Relaxed structures: AlB5N4P2

In AlB5N4P2, every Al atom was replaced by Ga or In. Each began in the structure of AlB5N4P2, and the atoms and the lattice relaxed within its symmetry.

GaB5N4P2 (Amm2), unstable to distortion according to a learned potential, relaxed in PBE+D3(BJ) (VASP):
{"group": "Amm2", "cell": {"a": 6.728, "b": 2.825, "c": 15.155}, "sites": [["B", "2a", 0, 0, 0.3252], ["B", "2a", 0, 0, 0.6792], ["B", "2a", 0, 0, 0.9734], ["B", "2b", 0.5, 0, 0.6833], ["B", "2b", 0.5, 0, 0.9977], ["Ga", "2b", 0.5, 0, 0.3423], ["N", "2a", 0, 0, 0.2261], ["N", "2a", 0, 0, 0.8735], ["N", "2b", 0.5, 0, 0.4603], ["N", "2b", 0.5, 0, 0.7747], ["P", "2a", 0, 0, 0.5487], ["P", "2b", 0.5, 0, 0.1157]]}
